Computed properties of Pd4Sn2BiSb (F222)

This crystal was derived from Au4Sn2BiSb (Fmmm) by rearranging the Sn and Sb atoms into a pattern of space group I-4m2, then replacing Au by Pd.

How was it computed?
GPAW relaxed the cell in PBEsol, with GPAW's PBE PAW data sets, plane waves to 550 eV, Gaussian smearing of 0.1 eV. That geometry also served for the hybrid HSE06 (VASP). A copy was also relaxed with r2SCAN (VASP).

Computing times, on virtual CPUs of a shared Intel Xeon server
Method | k-points | One run
PBEsol (GPAW) | 8×8×8 | 3.7 min on 8 CPUs
r2SCAN (VASP) | 8×8×8 | not given
HSE06 (VASP) | 6×6×6 | not given
One run is the wall time to compute the 8-atom cell from scratch, at fixed geometry with those k-points, plus any analysis of its bands, orbitals and charges, which differs between methods. HSE06 (VASP) takes its exact exchange from every second k-point along each axis.

The cell's proportions changed by 25% as it relaxed. A machine-learned potential finds that this structure, once disturbed, distorts and gains at least 132 meV per atom. HSE06 tends to make a metal's bands too wide and its moments too large, so a GGA is often nearer to measurement. The density of states is a broadened average over interpolated bands, and can be 20% or more from the value at the Fermi level itself.

Where are the atoms?
The crystal is orthorhombic (F222). Its primitive cell in fractional coordinates:
a, b, c = 6.533, 7.009, 5.506 Å; α, β, γ = 61.56°, 70.62°, 47.82°
Sn 0.25 0.25 0.25
Sn 0.5 0.5 0.5
Sb 0.75 0.75 0.75
Pd 0.0038 0.0038 0.4962
Pd 0.4962 0.4962 0.0038
Pd 0.2605 0.2605 0.7395
Pd 0.7395 0.7395 0.2605
Bi 0 0 0

What does the calculation predict?
Property | PBEsol | HSE06 | r2SCAN
Formation energy (eV/atom) | −0.233 | n/a | n/a
Volume per atom (Å³) | 20.53 | n/a | 21.25
Density of states at E_F (states/eV per atom) | 0.46 | 0.38 | 0.46

It has no band gap in PBEsol. It has none in HSE06 either. The machine-learned potential SevenNet-0 has no result, as it relaxes the crystal to another structure.